Magnetic moments of LaVBiO6 (P-31c)

The starting structure is that of TmCrTeO6 (P-31c), with Cr replaced by V, Tm replaced by La, and Te replaced by Bi.

VASP relaxed the atoms and the lattice in PBE+U, with PBE PAW potentials (O, V_pv, La, Bi), a 520 eV cutoff, Gaussian smearing of 0.05 eV, U = 3.25 eV on V d and 5×5×2 k-points along the computed cell's own vectors. r2SCAN was run once at that geometry, with no U, from the same starting spins. The spins are collinear and spin–orbit coupling is left out, so no moment has an orbital part. An atom's moment is the part within a sphere round it, so the atoms' moments needn't add up to the cell's. In a test, a search of spin orders like the one below ended with antiparallel spins for three in four known antiferromagnets, and with parallel ones for seven in eight ferromagnets.

Computing times, on virtual CPUs of a shared server
Method | k-points | Work | Runs | Total CPU time
PBE+U (VASP) | 5×5×2 | 1 cell of 18 atoms, relaxed | 5 | 74 min
r2SCAN (VASP) | 5×5×2 | 1 cell of 18 atoms, fixed geometry | 1 | 22 min
A total includes any relaxation, mostly from another method's geometry, and further runs for band edges, spin states, other properties or references, whose cells and meshes can differ.

A machine-learned potential finds that the relaxed structure, once disturbed, distorts and gains about 42 meV per atom or more. In a metal, r2SCAN tends to overstate moments. The PBE+U formation energy is against the pure elements, each relaxed by the same method but with no U on V. It includes the fitted corrections of Wang et al. (2021) that the Materials Project uses: −0.687 eV for each O and −1.700 eV for each V. In a test on known compounds, such values lay typically 0.05 eV per atom from measured enthalpies, and over 0.18 in one case of ten. It doesn't show whether the crystal is stable against other compounds.

The crystal is trigonal (P-31c). Its 18-atom cell in extended XYZ format, in Å:
18
Lattice="5.4727 0 0 -2.7364 4.7395 0 0 0 10.2156" pbc="T T T"
O 1.572 3.115 3.665
O -0.824 1.821 3.665
O -0.747 4.543 3.665
O 1.165 1.624 6.551
O 3.561 2.919 6.551
O 3.484 0.196 6.551
O 0.824 1.821 1.443
O -1.572 3.115 1.443
O 0.747 4.543 1.443
O 1.912 2.919 8.773
O 4.308 1.624 8.773
O 1.989 0.196 8.773
V 0 3.16 2.554
V 2.736 1.58 7.662
La 0 0 5.108
La 0 0 0
Bi 0 3.16 7.662
Bi 2.736 1.58 2.554

Spin moments in μB, in the same order of atoms:
PBE+U: 0.06 0.06 0.06 −0.06 −0.06 −0.06 0.06 0.06 0.06 −0.06 −0.06 −0.06 0.30 −0.30 0.00 0.00 −0.10 0.10
r2SCAN: 0.07 0.07 0.07 −0.07 −0.07 −0.07 0.07 0.07 0.07 −0.07 −0.07 −0.07 0.29 −0.29 0.00 0.00 −0.09 0.09

Property | Method and value
Net spin moment of the 18-atom cell | PBE+U gives 0.00 μB, r2SCAN gives 0.00 μB
Formation energy | PBE+U gives −2.456 eV/atom
Volume | PBE+U gives 14.72 Å³ per atom

In PBE+U the state given has antiparallel spins that cancel, and no gap or one of under 0.1 eV. Its spins started with sizes of 3 μB on V. The crystal was first relaxed from a start with parallel spins, and one other pattern of signs was then tried at that geometry. That lay 4 meV per atom of V below the first state, so it was relaxed in its turn and is the one given. The first had parallel spins, with a net moment of 1.84 μB for this cell. So small a difference leaves the true order open. The relaxation kept the symmetry of the atoms and their starting spins. Any distortions of under 0.02 Å were then averaged out.